Relaxed structures: Mg2Cd2ZnHgTe6

In Mg2Cd2ZnHgTe6, one Cd atom in 6 (site 1 of 2) was replaced by In or Bi. All runs used one cell of 36 atoms, in which the atoms and the lattice relaxed.

Mg2Cd2ZnHgTe6 (C2), relaxed in r2SCAN+D3(BJ)-ATM:
{"group": "C2", "cell": {"a": 6.427, "b": 19.227, "c": 6.43, "beta": 90.09}, "sites": [["Cd", "2a", 0, 0.6665, 0], ["Cd", "2b", 0, 0.1642, 0.5], ["Hg", "2b", 0, 0.4988, 0.5], ["Mg", "2a", 0, 0.3347, 0], ["Mg", "2b", 0, 0.8362, 0.5], ["Te", "4c", 0.2378, 0.9186, 0.7636], ["Te", "4c", 0.2391, 0.079, 0.2369], ["Te", "4c", 0.2496, 0.2525, 0.7463], ["Zn", "2a", 0, 0.9992, 0]]}

In substituting for Cd (site 1 of 2) in Mg2Cd2ZnHgTe6 (C2), 1 in 6, relaxed in r2SCAN:
36
Lattice="0.0076 -9.2246 0 -6.8607 2.3118 -9.6439 6.8607 -2.3118 -9.6439" pbc="T T T"
Cd -2.284 -2.304 -15.994
Te -0.015 -6.905 -14.407
Te 0.043 -2.318 -14.39
Mg 4.58 -9.228 -12.811
Mg -4.559 -4.599 -12.808
Mg -0.017 -4.602 -12.788
Mg 4.576 -4.616 -12.84
Mg -4.552 -0.007 -12.788
Mg -0.01 -0.009 -12.808
Te 2.29 -9.059 -11.216
Te 2.287 -4.776 -11.229
Te -2.291 -4.472 -11.19
Te -2.278 -0.136 -11.19
Hg 2.242 -2.307 -9.79
Hg -2.281 -6.917 -9.694
Zn 2.268 -6.913 -9.633
Zn -2.284 -2.304 -9.618
Zn -6.837 2.304 -9.633
Te -4.67 -6.907 -8.097
Te 0.109 -6.926 -8.097
Te 4.488 -6.835 -8.13
Te 4.665 -2.397 -8.13
Te -4.471 -2.312 -8.106
Te -0.097 -2.296 -8.106
In 4.58 -9.228 -6.553
Cd -0.004 -4.606 -6.483
Cd -4.565 -0.002 -6.483
Cd -4.546 -4.605 -6.447
Cd -0.023 -0.004 -6.447
Te 2.315 -9.24 -4.763
Te -2.26 -4.626 -4.764
Te -2.309 0.017 -4.764
Te 2.249 -4.602 -4.747
Te 0.01 -7.086 -1.573
Te 0.005 -2.145 -1.585
Hg 0.05 -4.613 -0.146

In substituting for Cd (site 1 of 2) in Mg2Cd2ZnHgTe6 (C2), 1 in 6, relaxed in LDA:
36
Lattice="0.0015 -9.0437 0 -6.7182 2.2621 -9.4748 6.7182 -2.2621 -9.4748" pbc="T T T"
Cd -2.239 -2.261 -15.743
Te -0.008 -6.76 -14.163
Te 0.038 -2.272 -14.17
Mg 4.48 -9.045 -12.594
Mg -4.463 -4.507 -12.59
Mg -0.014 -4.497 -12.556
Mg 4.479 -4.523 -12.619
Mg -4.464 -0.024 -12.556
Mg -0.015 -0.014 -12.59
Te 2.237 -8.881 -11.009
Te 2.247 -4.688 -11.005
Te -2.247 -4.383 -10.972
Te -2.231 -0.138 -10.972
Hg 2.189 -2.259 -9.611
Hg -2.238 -6.782 -9.521
Zn -6.696 -6.776 -9.448
Zn 2.22 -6.788 -9.448
Zn -2.239 -2.261 -9.436
Te -4.574 -6.771 -7.951
Te 0.098 -6.794 -7.951
Te 4.412 -6.717 -7.993
Te -4.388 -2.266 -7.961
Te -0.09 -2.255 -7.961
Te 4.547 -2.328 -7.993
In 4.48 -9.045 -6.417
Cd -0.011 -4.52 -6.377
Cd -4.467 -0.001 -6.377
Cd -4.459 -4.515 -6.347
Cd -0.019 -0.006 -6.347
Te 2.25 -9.067 -4.688
Te -2.222 -4.535 -4.702
Te 2.203 -4.511 -4.695
Te -2.256 0.014 -4.702
Te 0.005 -6.946 -1.534
Te -0.006 -2.095 -1.53
Hg 0.051 -4.524 -0.137

Bi substituting for Cd (site 1 of 2) in Mg2Cd2ZnHgTe6 (C2), 1 in 6, relaxed in r2SCAN:
36
Lattice="0.0278 -9.2292 0 -6.8969 2.3283 -9.7143 6.8969 -2.3283 -9.7143" pbc="T T T"
Cd -2.29 -2.3 -16.114
Te 0.032 -2.331 -14.504
Te 0.102 -6.938 -14.402
Mg 4.621 -9.243 -12.897
Mg -0.027 -4.596 -12.868
Mg -4.577 -4.546 -12.855
Mg -0.003 -0.055 -12.855
Mg -4.552 -0.005 -12.868
Te 2.295 -4.769 -11.354
Te 2.328 -9.08 -11.29
Te -2.293 -4.467 -11.242
Te -2.287 -0.134 -11.242
Hg 2.218 -2.328 -9.869
Zn 2.24 -6.898 -9.763
Zn -6.819 2.298 -9.763
Hg -2.276 -6.915 -9.721
Zn -2.29 -2.3 -9.655
Te 4.494 -6.741 -8.322
Te 4.721 -2.516 -8.322
Te -4.685 -6.905 -8.153
Te 0.133 -6.925 -8.153
Te -4.486 -2.316 -8.143
Te -0.093 -2.285 -8.143
Bi 4.621 -9.243 -6.681
Cd -4.54 -4.611 -6.471
Cd 0.019 -4.604 -6.524
Cd -4.598 0.004 -6.524
Cd -0.04 0.011 -6.471
Te -2.238 -4.631 -4.801
Te 2.286 -4.598 -4.79
Te -2.341 0.031 -4.801
Te 2.243 -9.22 -4.688
Mg -2.29 -2.3 -3.237
Te 0.017 -7.078 -1.576
Te 0.023 -2.16 -1.64
Hg 0.099 -4.601 -0.155

Bi substituting for Cd (site 1 of 2) in Mg2Cd2ZnHgTe6 (C2), 1 in 6, relaxed in LDA:
36
Lattice="0.0348 -9.0467 0 -6.7562 2.2879 -9.5371 6.7562 -2.2879 -9.5371" pbc="T T T"
Cd -2.24 -2.253 -15.815
Te 0.04 -2.292 -14.262
Te 0.119 -6.813 -14.146
Mg 4.533 -9.064 -12.673
Mg -0.031 -4.508 -12.636
Mg -4.48 -4.435 -12.616
Mg -0.001 -0.071 -12.616
Mg -4.45 0.002 -12.636
Te 2.294 -8.904 -11.065
Te 2.25 -4.661 -11.134
Te -2.243 -4.376 -11.011
Te -2.238 -0.13 -11.011
Hg 2.194 -2.276 -9.663
Zn 2.199 -6.755 -9.582
Zn -6.68 2.249 -9.582
Hg -2.223 -6.776 -9.536
Zn -2.24 -2.253 -9.463
Te 4.408 -6.586 -8.176
Te 4.624 -2.496 -8.176
Te -4.579 -6.768 -8.005
Te 0.133 -6.785 -8.005
Te -4.404 -2.27 -7.995
Te -0.077 -2.236 -7.995
Bi 4.533 -9.064 -6.559
Cd 0.006 -9.032 -6.366
Cd -4.452 -4.52 -6.366
Cd 0.02 -4.511 -6.417
Cd -4.501 0.005 -6.417
Te -2.194 -4.538 -4.744
Te 2.235 -4.502 -4.725
Te -2.287 0.032 -4.744
Te 2.191 -9.027 -4.609
Mg -2.24 -2.253 -3.189
Te 0.025 -2.132 -1.597
Te 0.016 -6.937 -1.528
Hg 0.082 -4.517 -0.126

Bi substituting for Cd (site 1 of 2) in Mg2Cd2ZnHgTe6 (C2), 1 in 6, relaxed in r2SCAN+D3(BJ)-ATM:
36
Lattice="0.0319 -9.1874 0 -6.86 2.3209 -9.6648 6.86 -2.3209 -9.6648" pbc="T T T"
Cd -2.276 -2.289 -16.027
Te 0.035 -2.322 -14.427
Te 0.094 -6.911 -14.325
Mg 4.6 -9.203 -12.831
Mg -0.034 -4.577 -12.804
Mg -4.549 -4.52 -12.788
Mg -0.003 -0.058 -12.788
Mg -4.518 0 -12.804
Te 2.281 -4.748 -11.304
Te 2.321 -9.04 -11.232
Te -2.28 -4.443 -11.178
Te -2.272 -0.134 -11.178
Hg 2.208 -2.32 -9.821
Hg -2.26 -6.882 -9.669
Zn 2.23 -6.864 -9.716
Zn -6.782 2.286 -9.716
Zn -2.276 -2.289 -9.598
Te 4.474 -6.7 -8.287
Te 4.694 -2.519 -8.287
Te -4.658 -6.871 -8.11
Te 0.138 -6.894 -8.11
Te -4.465 -2.307 -8.098
Te -0.087 -2.271 -8.098
Bi 4.6 -9.203 -6.665
Cd 0.02 -4.583 -6.493
Cd -4.572 0.005 -6.493
Cd 0.002 -9.175 -6.431
Cd -4.522 -4.59 -6.431
Te -2.225 -4.611 -4.776
Te 2.273 -4.577 -4.762
Te -2.327 0.033 -4.776
Te 2.246 -9.175 -4.66
Mg -2.276 -2.289 -3.225
Te 0.019 -7.046 -1.567
Te 0.027 -2.151 -1.639
Hg 0.1 -4.578 -0.157
